Computed properties of NaCdF3 (Pm-3m)

NaCdF3 was derived from RbCdF3 (Pm-3m) by replacing Rb by Na.

HSE06: hybrid DFT (VASP), gave the structure
G0W0@r2SCAN: many-body GW (VASP), at the HSE06 geometry
r2SCAN: meta-GGA DFT (VASP), relaxed for itself

Computing times, on virtual CPUs of a shared AMD EPYC server
Method | k-points | One run
HSE06 (VASP) | 4×4×4 | 6.1 min on 1 CPU
r2SCAN (VASP) | 6×6×6 | 54 s on 1 CPU
MS-B86bl (VASP) | 6×6×6 | 68 s on 1 CPU
r2SCAN+rVV10 (VASP) | 6×6×6 | 2.3 min on 1 CPU
DD-r2SCANH (VASP) | 4×4×4 | 1.8 min on 4 CPUs
G0W0@r2SCAN (VASP) | 4×4×4 | 7.5 min on 16 CPUs
evGW0@r2SCAN (VASP) | 4×4×4 | 6.1 min on 16 CPUs
RPA@r2SCAN (VASP) | n/a | 30 min on 16 CPUs
G0W0+BSE (VASP) | 5×5×5 | 96 s on 16 CPUs
One run is the wall time to compute the 5-atom cell from scratch, at fixed geometry with those k-points, plus any analysis of its bands, orbitals and charges, which differs between methods. One run of DD-r2SCANH (VASP) leaves out the run for its permittivity. Semilocal runs correct the energies, forces and stresses of HSE06 (VASP) for a coarse k-mesh, and a single run's time leaves them out. The time of a method with +BSE in its name includes its semilocal bands and screening, but not the run whose gap it borrows. The RPA's time for a cell covers about twenty starts of its program, on the primitive cell and several k-meshes, which count as one run.

A machine-learned potential finds that this structure, once disturbed, distorts and gains at least 143 meV per atom. The G0W0@r2SCAN gap is rough, as its basis and k-mesh aren't fully converged. Optical values are for the mean permittivity over polarisations, from direct transitions, broadened by 0.1 eV or more, and lack excitons, local fields and phonons. They have a k-mesh of their own (16×16×16), which can leave them a few per cent off. For G0W0@r2SCAN they come from the transitions of r2SCAN, all moved by the difference between the direct gaps, which can jump by a few tenths of an eV where that gap changes its k-point or its bands. For HSE06 they come from its own bands, often on a coarser mesh. The onset of absorption is not the band gap. In tests on known crystals, it was typically 23% too low in PBEsol and 8% too low in r2SCAN, but 9% too high with the hybrid HSE06. The HSE06 k-mesh is coarse, which can put its gap about 0.05 eV off.

The crystal is cubic (Pm-3m). Its primitive cell in JSON:
{"lattice_angstrom": [[4.3919, 0.0, 0.0], [0.0, 4.3919, 0.0], [0.0, 0.0, 4.3919]], "species": ["F", "F", "F", "Na", "Cd"], "fractional": [[0.0, 0.5, 0.5], [0.5, 0.0, 0.5], [0.5, 0.5, 0.0], [0.0, 0.0, 0.0], [0.5, 0.5, 0.5]]}

Property | HSE06 | G0W0@r2SCAN | r2SCAN
Band gap (eV) | 4.50 | 5.98 | 3.25
Formation energy (eV/atom) | −2.362 | n/a | −2.480
Volume per atom (Å³) | 16.94 | n/a | 16.68
Onset of strong absorption (10 per μm), in eV | 6.66 | 8.09 | 5.49

In HSE06 the gap is indirect; the valence edge is mainly F p and Cd d; the conduction edge is mainly Cd s and F s. The self-consistent evGW0@r2SCAN in the program VASP gives a band gap of 6.28 eV. The hybrid DD-r2SCANH in the program VASP disagrees on the band gap, giving 7.67 eV. Excitons were added by the Bethe-Salpeter equation (G0W0+BSE, in VASP), on r2SCAN bands moved rigidly to the gap of G0W0@r2SCAN. In tests, such excitons' binding energies lay 10 to 90% above those of published calculations. The ions are held still. In a polar crystal their screening weakens the real binding, at times severalfold if it is well under 1 eV. The equation's k-mesh and limited bands can put its refractive index 5% off, or 10% near the absorption edge. Too narrow a borrowed gap puts the excitons too low by as much, and an index too high. In G0W0+BSE, the lowest direct exciton's binding energy is 1.62 eV, the lowest bright exciton's energy is 6.25 eV, the onset of strong absorption is 6.02 eV and the mean refractive index at 589 nm is 1.45. The binding energy counts from the smallest direct gap, and that exciton is bright.

At 0 K, PBEsol in the program VASP finds it unstable, with imaginary vibration at the zone centre (down to 126i cm⁻¹). The RPA's numerical error is about 5 meV per atom in a crystal with a clear gap and 15 in one without, or at times three times that, so it doesn't resolve smaller differences. In RPA@r2SCAN (VASP), at the HSE06 geometry, this crystal's formation energy from the elements is −2.385 eV/atom.